Relaxed structures: Ti3AlC

In Ti3AlC, every Ti atom was replaced by Sc, Mn or Fe. Each began in the structure of Ti3AlC, and the atoms and the lattice relaxed within its symmetry.

Mn3AlC (Pm-3m), spin-polarized, relaxed in PBEsol:
{"group": "Pm-3m", "cell": {"a": 3.758}, "sites": [["Al", "1a", 0, 0, 0], ["C", "1b", 0.5, 0.5, 0.5], ["Mn", "3c", 0, 0.5, 0.5]]}

Fe3AlC (Pm-3m), spin-polarized, relaxed in PBEsol (doubtful):
{"group": "Pm-3m", "cell": {"a": 3.692}, "sites": [["Al", "1a", 0, 0, 0], ["C", "1b", 0.5, 0.5, 0.5], ["Fe", "3c", 0, 0.5, 0.5]]}

Fe3AlC (Pm-3m), spin-polarized, relaxed in r2SCAN (doubtful):
{"group": "Pm-3m", "cell": {"a": 3.787}, "sites": [["Al", "1a", 0, 0, 0], ["C", "1b", 0.5, 0.5, 0.5], ["Fe", "3c", 0, 0.5, 0.5]]}

Fe3AlC (Pm-3m), held on the lattice of Ti3AlC, spin-polarized, relaxed in PBEsol:
{"group": "Pm-3m", "cell": {"a": 4.141}, "sites": [["Al", "1a", 0, 0, 0], ["C", "1b", 0.5, 0.5, 0.5], ["Fe", "3c", 0, 0.5, 0.5]]}
